Relaxed structures: PbMn2Cl6

A uniaxial stress strained PbMn2Cl6 along [0001]. Positive strain is tensile. Indices refer to the conventional cell of the ordered crystal (P-31m). The atoms and the rest of the lattice relaxed, so that the only stress is the imposed one.

PbMn2Cl6 (P-31m), spin-polarized, relaxed in PBEsol (VASP):
{"group": "P-31m", "cell": {"a": 6.447, "c": 6.178}, "sites": [["Cl", "6k", 0, 0.3644, 0.2716], ["Mn", "2d", "1/3", "2/3", 0.5], ["Pb", "1a", 0, 0, 0]]}

PbMn2Cl6 (P-31m), -2% uniaxial strain along [0001], spin-polarized, relaxed in PBEsol (VASP):
{"group": "P-31m", "cell": {"a": 6.488, "c": 6.054}, "sites": [["Cl", "6k", 0, 0.3658, 0.2692], ["Mn", "2d", "1/3", "2/3", 0.5], ["Pb", "1a", 0, 0, 0]]}

PbMn2Cl6 (P-31m), -2% uniaxial strain along [0001], spin-polarized, relaxed in r2SCAN (VASP):
{"group": "P-31m", "cell": {"a": 6.58, "c": 6.103}, "sites": [["Cl", "6k", 0, 0.3644, 0.2685], ["Mn", "2d", "1/3", "2/3", 0.5], ["Pb", "1a", 0, 0, 0]]}

PbMn2Cl6 (P-31m), -1% uniaxial strain along [0001], spin-polarized, relaxed in PBEsol (VASP):
{"group": "P-31m", "cell": {"a": 6.467, "c": 6.116}, "sites": [["Cl", "6k", 0, 0.3652, 0.2704], ["Mn", "2d", "1/3", "2/3", 0.5], ["Pb", "1a", 0, 0, 0]]}

PbMn2Cl6 (P-31m), -1% uniaxial strain along [0001], spin-polarized, relaxed in r2SCAN (VASP):
{"group": "P-31m", "cell": {"a": 6.559, "c": 6.166}, "sites": [["Cl", "6k", 0, 0.3638, 0.2696], ["Mn", "2d", "1/3", "2/3", 0.5], ["Pb", "1a", 0, 0, 0]]}

PbMn2Cl6 (P-31m), +1% uniaxial strain along [0001], spin-polarized, relaxed in PBEsol (VASP):
{"group": "P-31m", "cell": {"a": 6.427, "c": 6.239}, "sites": [["Cl", "6k", 0, 0.3636, 0.2729], ["Mn", "2d", "1/3", "2/3", 0.5], ["Pb", "1a", 0, 0, 0]]}

PbMn2Cl6 (P-31m), +1% uniaxial strain along [0001], spin-polarized, relaxed in r2SCAN (VASP):
{"group": "P-31m", "cell": {"a": 6.52, "c": 6.29}, "sites": [["Cl", "6k", 0, 0.3623, 0.2722], ["Mn", "2d", "1/3", "2/3", 0.5], ["Pb", "1a", 0, 0, 0]]}

PbMn2Cl6 (P-31m), +2% uniaxial strain along [0001], spin-polarized, relaxed in PBEsol (VASP):
{"group": "P-31m", "cell": {"a": 6.408, "c": 6.301}, "sites": [["Cl", "6k", 0, 0.3627, 0.2742], ["Mn", "2d", "1/3", "2/3", 0.5], ["Pb", "1a", 0, 0, 0]]}

PbMn2Cl6 (P-31m), +2% uniaxial strain along [0001], spin-polarized, relaxed in r2SCAN (VASP):
{"group": "P-31m", "cell": {"a": 6.501, "c": 6.353}, "sites": [["Cl", "6k", 0, 0.3615, 0.2734], ["Mn", "2d", "1/3", "2/3", 0.5], ["Pb", "1a", 0, 0, 0]]}

PbMn2Cl6 (P-31m), +2% uniaxial strain along [0001], other dimensions held, spin-polarized, relaxed in PBEsol (VASP):
{"group": "P-31m", "cell": {"a": 6.447, "c": 6.301}, "sites": [["Cl", "6k", 0, 0.3624, 0.2751], ["Mn", "2d", "1/3", "2/3", 0.5], ["Pb", "1a", 0, 0, 0]]}

PbMn2Cl6 (P-31m), +2% uniaxial strain along [0001], other dimensions held, spin-polarized, relaxed in r2SCAN (VASP):
{"group": "P-31m", "cell": {"a": 6.54, "c": 6.353}, "sites": [["Cl", "6k", 0, 0.3612, 0.2742], ["Mn", "2d", "1/3", "2/3", 0.5], ["Pb", "1a", 0, 0, 0]]}
